Relaxed structures: Cd3Mg3S5Te

In Cd3Mg3S5Te, every Cd atom was replaced by Be, Sn or Hg. Each began in the structure of Cd3Mg3S5Te, and the atoms and the lattice relaxed within its symmetry.

Cd3Mg3S5Te (P3m1), relaxed in rev-vdW-DF2 (VASP):
{"group": "P3m1", "cell": {"a": 4.164, "c": 20.403}, "sites": [["Cd", "1a", 0, 0, 0.4856], ["Cd", "1c", "2/3", "1/3", 0.3184], ["Cd", "1c", "2/3", "1/3", 0.6897], ["Mg", "1a", 0, 0, 0.0032], ["Mg", "1b", "1/3", "2/3", 0.1564], ["Mg", "1b", "1/3", "2/3", 0.8474], ["S", "1a", 0, 0, 0.1231], ["S", "1b", "1/3", "2/3", 0.2766], ["S", "1b", "1/3", "2/3", 0.9679], ["S", "1c", "2/3", "1/3", 0.4436], ["S", "1c", "2/3", "1/3", 0.814], ["Te", "1a", 0, 0, 0.6241]]}

Cd3Mg3S5Te (P3m1), relaxed in r2SCAN+SOC (our DFT code):
{"group": "P3m1", "cell": {"a": 4.161, "c": 20.376}, "sites": [["Cd", "1a", 0, 0, 0.4853], ["Cd", "1c", "2/3", "1/3", 0.3187], ["Cd", "1c", "2/3", "1/3", 0.689], ["Mg", "1a", 0, 0, 0.0034], ["Mg", "1b", "1/3", "2/3", 0.157], ["Mg", "1b", "1/3", "2/3", 0.8472], ["S", "1a", 0, 0, 0.1232], ["S", "1b", "1/3", "2/3", 0.2773], ["S", "1b", "1/3", "2/3", 0.9678], ["S", "1c", "2/3", "1/3", 0.4437], ["S", "1c", "2/3", "1/3", 0.8132], ["Te", "1a", 0, 0, 0.624]]}

Cd3Mg3S5Te (P3m1), relaxed in SCAN+rVV10 (VASP):
{"group": "P3m1", "cell": {"a": 4.131, "c": 20.306}, "sites": [["Cd", "1a", 0, 0, 0.4866], ["Cd", "1c", "2/3", "1/3", 0.3195], ["Cd", "1c", "2/3", "1/3", 0.6902], ["Mg", "1a", 0, 0, 0.0026], ["Mg", "1b", "1/3", "2/3", 0.1565], ["Mg", "1b", "1/3", "2/3", 0.8467], ["S", "1a", 0, 0, 0.1223], ["S", "1b", "1/3", "2/3", 0.2768], ["S", "1b", "1/3", "2/3", 0.9667], ["S", "1c", "2/3", "1/3", 0.4442], ["S", "1c", "2/3", "1/3", 0.8135], ["Te", "1a", 0, 0, 0.6245]]}

Cd3Mg3S5Te (P3m1), relaxed in r2SCAN0 (VASP):
{"group": "P3m1", "cell": {"a": 4.145, "c": 20.307}, "sites": [["Cd", "1a", 0, 0, 0.4855], ["Cd", "1c", "2/3", "1/3", 0.3184], ["Cd", "1c", "2/3", "1/3", 0.689], ["Mg", "1a", 0, 0, 0.0035], ["Mg", "1b", "1/3", "2/3", 0.1568], ["Mg", "1b", "1/3", "2/3", 0.8475], ["S", "1a", 0, 0, 0.1231], ["S", "1b", "1/3", "2/3", 0.2768], ["S", "1b", "1/3", "2/3", 0.9679], ["S", "1c", "2/3", "1/3", 0.4437], ["S", "1c", "2/3", "1/3", 0.8134], ["Te", "1a", 0, 0, 0.6242]]}

Cd3Mg3S5Te (P3m1), relaxed in HSE06 (VASP):
{"group": "P3m1", "cell": {"a": 4.165, "c": 20.374}, "sites": [["Cd", "1a", 0, 0, 0.4856], ["Cd", "1c", "2/3", "1/3", 0.3183], ["Cd", "1c", "2/3", "1/3", 0.6892], ["Mg", "1a", 0, 0, 0.0033], ["Mg", "1b", "1/3", "2/3", 0.1564], ["Mg", "1b", "1/3", "2/3", 0.8477], ["S", "1a", 0, 0, 0.1229], ["S", "1b", "1/3", "2/3", 0.2766], ["S", "1b", "1/3", "2/3", 0.968], ["S", "1c", "2/3", "1/3", 0.4437], ["S", "1c", "2/3", "1/3", 0.8137], ["Te", "1a", 0, 0, 0.6245]]}

Be3Mg3S5Te (P3m1), relaxed in PBEsol (our DFT code):
{"group": "P3m1", "cell": {"a": 3.787, "c": 18.891}, "sites": [["Be", "1a", 0, 0, 0.4868], ["Be", "1c", "2/3", "1/3", 0.3455], ["Be", "1c", "2/3", "1/3", 0.664], ["Mg", "1a", 0, 0, 0.0039], ["Mg", "1b", "1/3", "2/3", 0.1836], ["Mg", "1b", "1/3", "2/3", 0.8238], ["S", "1a", 0, 0, 0.1324], ["S", "1b", "1/3", "2/3", 0.3132], ["S", "1b", "1/3", "2/3", 0.9524], ["S", "1c", "2/3", "1/3", 0.4556], ["S", "1c", "2/3", "1/3", 0.7734], ["Te", "1a", 0, 0, 0.6153]]}

Be3Mg3S5Te (P3m1), relaxed in r2SCAN+SOC (our DFT code):
{"group": "P3m1", "cell": {"a": 3.813, "c": 18.927}, "sites": [["Be", "1a", 0, 0, 0.4871], ["Be", "1c", "2/3", "1/3", 0.3447], ["Be", "1c", "2/3", "1/3", 0.6653], ["Mg", "1a", 0, 0, 0.0035], ["Mg", "1b", "1/3", "2/3", 0.182], ["Mg", "1b", "1/3", "2/3", 0.8245], ["S", "1a", 0, 0, 0.1319], ["S", "1b", "1/3", "2/3", 0.3114], ["S", "1b", "1/3", "2/3", 0.9531], ["S", "1c", "2/3", "1/3", 0.455], ["S", "1c", "2/3", "1/3", 0.7753], ["Te", "1a", 0, 0, 0.6163]]}

Be3Mg3S5Te (P3m1), relaxed in SCAN+rVV10 (VASP):
{"group": "P3m1", "cell": {"a": 3.795, "c": 18.843}, "sites": [["Be", "1a", 0, 0, 0.4857], ["Be", "1c", "2/3", "1/3", 0.3438], ["Be", "1c", "2/3", "1/3", 0.6645], ["Mg", "1a", 0, 0, 0.0049], ["Mg", "1b", "1/3", "2/3", 0.1825], ["Mg", "1b", "1/3", "2/3", 0.8252], ["S", "1a", 0, 0, 0.1331], ["S", "1b", "1/3", "2/3", 0.3113], ["S", "1b", "1/3", "2/3", 0.9544], ["S", "1c", "2/3", "1/3", 0.4541], ["S", "1c", "2/3", "1/3", 0.7751], ["Te", "1a", 0, 0, 0.6152]]}

Be3Mg3S5Te (P3m1), relaxed in r2SCAN0 (VASP):
{"group": "P3m1", "cell": {"a": 3.795, "c": 18.862}, "sites": [["Be", "1a", 0, 0, 0.4871], ["Be", "1c", "2/3", "1/3", 0.3447], ["Be", "1c", "2/3", "1/3", 0.6653], ["Mg", "1a", 0, 0, 0.0035], ["Mg", "1b", "1/3", "2/3", 0.1819], ["Mg", "1b", "1/3", "2/3", 0.8246], ["S", "1a", 0, 0, 0.1318], ["S", "1b", "1/3", "2/3", 0.3112], ["S", "1b", "1/3", "2/3", 0.9531], ["S", "1c", "2/3", "1/3", 0.455], ["S", "1c", "2/3", "1/3", 0.7754], ["Te", "1a", 0, 0, 0.6163]]}

Be3Mg3S5Te (P3m1), relaxed in HSE06 (VASP):
{"group": "P3m1", "cell": {"a": 3.801, "c": 18.895}, "sites": [["Be", "1a", 0, 0, 0.4871], ["Be", "1c", "2/3", "1/3", 0.3452], ["Be", "1c", "2/3", "1/3", 0.6648], ["Mg", "1a", 0, 0, 0.0035], ["Mg", "1b", "1/3", "2/3", 0.1826], ["Mg", "1b", "1/3", "2/3", 0.8241], ["S", "1a", 0, 0, 0.1321], ["S", "1b", "1/3", "2/3", 0.3121], ["S", "1b", "1/3", "2/3", 0.9528], ["S", "1c", "2/3", "1/3", 0.4553], ["S", "1c", "2/3", "1/3", 0.7745], ["Te", "1a", 0, 0, 0.6161]]}

Sn3Mg3S5Te (P3m1), unstable to distortion according to a learned potential, relaxed in PBEsol (our DFT code):
{"group": "P3m1", "cell": {"a": 4.019, "c": 23.742}, "sites": [["Mg", "1a", 0, 0, 0.0034], ["Mg", "1b", "1/3", "2/3", 0.137], ["Mg", "1b", "1/3", "2/3", 0.8679], ["S", "1a", 0, 0, 0.1081], ["S", "1b", "1/3", "2/3", 0.243], ["S", "1b", "1/3", "2/3", 0.973], ["S", "1c", "2/3", "1/3", 0.4383], ["S", "1c", "2/3", "1/3", 0.8363], ["Sn", "1a", 0, 0, 0.4941], ["Sn", "1c", "2/3", "1/3", 0.3008], ["Sn", "1c", "2/3", "1/3", 0.7116], ["Te", "1a", 0, 0, 0.6364]]}

Sn3Mg3S5Te (P3m1), unstable to distortion according to a learned potential, relaxed in r2SCAN+SOC (our DFT code):
{"group": "P3m1", "cell": {"a": 4.034, "c": 24.54}, "sites": [["Mg", "1a", 0, 0, 0.0034], ["Mg", "1b", "1/3", "2/3", 0.1315], ["Mg", "1b", "1/3", "2/3", 0.8727], ["S", "1a", 0, 0, 0.106], ["S", "1b", "1/3", "2/3", 0.2357], ["S", "1b", "1/3", "2/3", 0.9762], ["S", "1c", "2/3", "1/3", 0.4369], ["S", "1c", "2/3", "1/3", 0.8444], ["Sn", "1a", 0, 0, 0.491], ["Sn", "1c", "2/3", "1/3", 0.2915], ["Sn", "1c", "2/3", "1/3", 0.7163], ["Te", "1a", 0, 0, 0.6443]]}

Hg3Mg3S5Te (P3m1), relaxed in PBEsol (our DFT code):
{"group": "P3m1", "cell": {"a": 4.164, "c": 20.222}, "sites": [["Hg", "1a", 0, 0, 0.4847], ["Hg", "1c", "2/3", "1/3", 0.3173], ["Hg", "1c", "2/3", "1/3", 0.6903], ["Mg", "1a", 0, 0, 0.003], ["Mg", "1b", "1/3", "2/3", 0.1561], ["Mg", "1b", "1/3", "2/3", 0.8468], ["S", "1a", 0, 0, 0.1235], ["S", "1b", "1/3", "2/3", 0.2774], ["S", "1b", "1/3", "2/3", 0.9682], ["S", "1c", "2/3", "1/3", 0.4437], ["S", "1c", "2/3", "1/3", 0.8146], ["Te", "1a", 0, 0, 0.6244]]}

Hg3Mg3S5Te (P3m1), relaxed in rev-vdW-DF2 (VASP):
{"group": "P3m1", "cell": {"a": 4.185, "c": 20.5}, "sites": [["Hg", "1a", 0, 0, 0.4854], ["Hg", "1c", "2/3", "1/3", 0.3167], ["Hg", "1c", "2/3", "1/3", 0.6922], ["Mg", "1a", 0, 0, 0.0032], ["Mg", "1b", "1/3", "2/3", 0.1547], ["Mg", "1b", "1/3", "2/3", 0.8484], ["S", "1a", 0, 0, 0.1224], ["S", "1b", "1/3", "2/3", 0.2745], ["S", "1b", "1/3", "2/3", 0.9684], ["S", "1c", "2/3", "1/3", 0.4426], ["S", "1c", "2/3", "1/3", 0.8168], ["Te", "1a", 0, 0, 0.6246]]}

Hg3Mg3S5Te (P3m1), relaxed in r2SCAN+SOC (our DFT code):
{"group": "P3m1", "cell": {"a": 4.172, "c": 20.377}, "sites": [["Hg", "1a", 0, 0, 0.485], ["Hg", "1c", "2/3", "1/3", 0.3176], ["Hg", "1c", "2/3", "1/3", 0.6906], ["Mg", "1a", 0, 0, 0.0032], ["Mg", "1b", "1/3", "2/3", 0.1562], ["Mg", "1b", "1/3", "2/3", 0.8472], ["S", "1a", 0, 0, 0.123], ["S", "1b", "1/3", "2/3", 0.2766], ["S", "1b", "1/3", "2/3", 0.9679], ["S", "1c", "2/3", "1/3", 0.4435], ["S", "1c", "2/3", "1/3", 0.8147], ["Te", "1a", 0, 0, 0.6244]]}

Hg3Mg3S5Te (P3m1), relaxed in SCAN+rVV10 (VASP):
{"group": "P3m1", "cell": {"a": 4.152, "c": 20.216}, "sites": [["Hg", "1a", 0, 0, 0.4866], ["Hg", "1c", "2/3", "1/3", 0.3179], ["Hg", "1c", "2/3", "1/3", 0.689], ["Mg", "1a", 0, 0, 0.0031], ["Mg", "1b", "1/3", "2/3", 0.1564], ["Mg", "1b", "1/3", "2/3", 0.8463], ["S", "1a", 0, 0, 0.1233], ["S", "1b", "1/3", "2/3", 0.277], ["S", "1b", "1/3", "2/3", 0.9675], ["S", "1c", "2/3", "1/3", 0.4441], ["S", "1c", "2/3", "1/3", 0.814], ["Te", "1a", 0, 0, 0.6247]]}

Hg3Mg3S5Te (P3m1), relaxed in r2SCAN0 (VASP):
{"group": "P3m1", "cell": {"a": 4.162, "c": 20.246}, "sites": [["Hg", "1a", 0, 0, 0.4878], ["Hg", "1c", "2/3", "1/3", 0.318], ["Hg", "1c", "2/3", "1/3", 0.6898], ["Mg", "1a", 0, 0, 0.0026], ["Mg", "1b", "1/3", "2/3", 0.1554], ["Mg", "1b", "1/3", "2/3", 0.8466], ["S", "1a", 0, 0, 0.1227], ["S", "1b", "1/3", "2/3", 0.276], ["S", "1b", "1/3", "2/3", 0.9676], ["S", "1c", "2/3", "1/3", 0.4438], ["S", "1c", "2/3", "1/3", 0.8144], ["Te", "1a", 0, 0, 0.6253]]}

Hg3Mg3S5Te (P3m1), relaxed in HSE06 (our DFT code):
{"group": "P3m1", "cell": {"a": 4.185, "c": 20.308}, "sites": [["Hg", "1a", 0, 0, 0.488], ["Hg", "1c", "2/3", "1/3", 0.318], ["Hg", "1c", "2/3", "1/3", 0.6897], ["Mg", "1a", 0, 0, 0.0024], ["Mg", "1b", "1/3", "2/3", 0.1553], ["Mg", "1b", "1/3", "2/3", 0.8465], ["S", "1a", 0, 0, 0.1226], ["S", "1b", "1/3", "2/3", 0.2762], ["S", "1b", "1/3", "2/3", 0.9677], ["S", "1c", "2/3", "1/3", 0.4439], ["S", "1c", "2/3", "1/3", 0.8143], ["Te", "1a", 0, 0, 0.6255]]}

Hg3Mg3S5Te (P3m1), held on the lattice of Cd3Mg3S5Te, relaxed in r2SCAN (our DFT code):
{"group": "P3m1", "cell": {"a": 4.163, "c": 20.374}, "sites": [["Hg", "1a", 0, 0, 0.4854], ["Hg", "1c", "2/3", "1/3", 0.3172], ["Hg", "1c", "2/3", "1/3", 0.6914], ["Mg", "1a", 0, 0, 0.0032], ["Mg", "1b", "1/3", "2/3", 0.1555], ["Mg", "1b", "1/3", "2/3", 0.8479], ["S", "1a", 0, 0, 0.1226], ["S", "1b", "1/3", "2/3", 0.2755], ["S", "1b", "1/3", "2/3", 0.9681], ["S", "1c", "2/3", "1/3", 0.4431], ["S", "1c", "2/3", "1/3", 0.8156], ["Te", "1a", 0, 0, 0.6245]]}

Hg3Mg3S5Te (P3m1), held on the lattice of Cd3Mg3S5Te, relaxed in PBEsol (our DFT code):
{"group": "P3m1", "cell": {"a": 4.143, "c": 20.192}, "sites": [["Hg", "1a", 0, 0, 0.4849], ["Hg", "1c", "2/3", "1/3", 0.3174], ["Hg", "1c", "2/3", "1/3", 0.6907], ["Mg", "1a", 0, 0, 0.003], ["Mg", "1b", "1/3", "2/3", 0.156], ["Mg", "1b", "1/3", "2/3", 0.8469], ["S", "1a", 0, 0, 0.1234], ["S", "1b", "1/3", "2/3", 0.2771], ["S", "1b", "1/3", "2/3", 0.9681], ["S", "1c", "2/3", "1/3", 0.4436], ["S", "1c", "2/3", "1/3", 0.8148], ["Te", "1a", 0, 0, 0.6242]]}

Hg3Mg3S5Te (P3m1), held on the lattice of Cd3Mg3S5Te, relaxed in r2SCAN+SOC (our DFT code):
{"group": "P3m1", "cell": {"a": 4.161, "c": 20.375}, "sites": [["Hg", "1a", 0, 0, 0.4852], ["Hg", "1c", "2/3", "1/3", 0.3177], ["Hg", "1c", "2/3", "1/3", 0.6908], ["Mg", "1a", 0, 0, 0.0032], ["Mg", "1b", "1/3", "2/3", 0.1562], ["Mg", "1b", "1/3", "2/3", 0.8473], ["S", "1a", 0, 0, 0.1229], ["S", "1b", "1/3", "2/3", 0.2765], ["S", "1b", "1/3", "2/3", 0.9678], ["S", "1c", "2/3", "1/3", 0.4434], ["S", "1c", "2/3", "1/3", 0.8147], ["Te", "1a", 0, 0, 0.6243]]}

Hg3Mg3S5Te (P3m1), held on the lattice of Cd3Mg3S5Te, relaxed in SCAN+rVV10 (VASP):
{"group": "P3m1", "cell": {"a": 4.132, "c": 20.303}, "sites": [["Hg", "1a", 0, 0, 0.4872], ["Hg", "1c", "2/3", "1/3", 0.3183], ["Hg", "1c", "2/3", "1/3", 0.6897], ["Mg", "1a", 0, 0, 0.0034], ["Mg", "1b", "1/3", "2/3", 0.1564], ["Mg", "1b", "1/3", "2/3", 0.8468], ["S", "1a", 0, 0, 0.1228], ["S", "1b", "1/3", "2/3", 0.2762], ["S", "1b", "1/3", "2/3", 0.9674], ["S", "1c", "2/3", "1/3", 0.4435], ["S", "1c", "2/3", "1/3", 0.8139], ["Te", "1a", 0, 0, 0.6245]]}

Hg3Mg3S5Te (P3m1), held on the lattice of Cd3Mg3S5Te, relaxed in r2SCAN0 (VASP):
{"group": "P3m1", "cell": {"a": 4.145, "c": 20.305}, "sites": [["Hg", "1a", 0, 0, 0.4883], ["Hg", "1c", "2/3", "1/3", 0.3184], ["Hg", "1c", "2/3", "1/3", 0.6901], ["Mg", "1a", 0, 0, 0.0026], ["Mg", "1b", "1/3", "2/3", 0.1556], ["Mg", "1b", "1/3", "2/3", 0.8467], ["S", "1a", 0, 0, 0.1224], ["S", "1b", "1/3", "2/3", 0.2758], ["S", "1b", "1/3", "2/3", 0.9673], ["S", "1c", "2/3", "1/3", 0.4437], ["S", "1c", "2/3", "1/3", 0.8141], ["Te", "1a", 0, 0, 0.6251]]}

Hg3Mg3S5Te (P3m1), held on the lattice of Cd3Mg3S5Te, relaxed in HSE06 (VASP):
{"group": "P3m1", "cell": {"a": 4.165, "c": 20.374}, "sites": [["Hg", "1a", 0, 0, 0.4885], ["Hg", "1c", "2/3", "1/3", 0.3181], ["Hg", "1c", "2/3", "1/3", 0.6903], ["Mg", "1a", 0, 0, 0.0025], ["Mg", "1b", "1/3", "2/3", 0.1551], ["Mg", "1b", "1/3", "2/3", 0.8469], ["S", "1a", 0, 0, 0.1222], ["S", "1b", "1/3", "2/3", 0.2754], ["S", "1b", "1/3", "2/3", 0.9675], ["S", "1c", "2/3", "1/3", 0.4436], ["S", "1c", "2/3", "1/3", 0.8145], ["Te", "1a", 0, 0, 0.6254]]}
